Hexagonal Mg3V9FeSi5 from first principles

The starting structure is that of Mg3FeAl9Si5 (P-62m), with Al replaced by V.

VASP relaxed the atoms and the lattice in PBE, with PBE PAW potentials (Mg, Si, V_pv, Fe_pv), a 520 eV cutoff, Gaussian smearing of 0.1 eV and 5×5×4 k-points along the computed cell's own vectors. The spins are collinear and spin–orbit coupling is left out, so no moment has an orbital part. An atom's moment is the part within a sphere round it, so the atoms' moments needn't add up to the cell's.

Computing times, on virtual CPUs of a shared Intel Xeon server
Method | k-points | Work | Runs | Total CPU time
PBE (VASP) | 5×5×4 | 1 cell of 18 atoms, relaxed | 7 | 2.8 h
A total includes any relaxation, mostly from another method's geometry, and further runs for band edges, spin states, other properties or references, whose cells and meshes can differ.

The PBE formation energy is against the pure elements, each relaxed by the same method, and has no fitted corrections. In a test on known compounds, such values lay typically 0.05 eV per atom from measured enthalpies, and over 0.18 in one case of ten. It doesn't show whether the crystal is stable against other compounds.

The crystal is hexagonal, P-62m (No. 189), with a = 6.617 Å, c = 6.979 Å. These and the sites are of the conventional cell, and the computed one has 18 atoms.

Element | Site | Position | Spin moment in PBE (μB)
Mg | 3g | 0, 0.4130, 1/2 | 0.00
Si | 4h | 1/3, 2/3, 0.2191 | 0.00
Si | 1b | 0, 0, 1/2 | −0.02
V | 3f | 0, 0.4045, 0 | 0.02
V | 6i | 0, 0.7515, 0.2279 | 0.34
Fe | 1a | 0, 0, 0 | −0.17

Net spin moment of the 18-atom cell: PBE gives 2.27 μB
Formation energy: PBE gives −0.141 eV/atom
Volume: PBE gives 14.70 Å³ per atom

In PBE the state given has antiparallel spins that don't cancel, and no gap or one of under 0.1 eV. Its spins started with sizes of 2.5 μB on V and 3 μB on Fe. The crystal was first relaxed from a start with parallel spins, and two other patterns of signs were then tried at that geometry. Both ended with much the same moments as the first. An order that wasn't tried may lie lower. The relaxation kept the symmetry of the atoms and their starting spins. Any distortions of under 0.02 Å were then averaged out.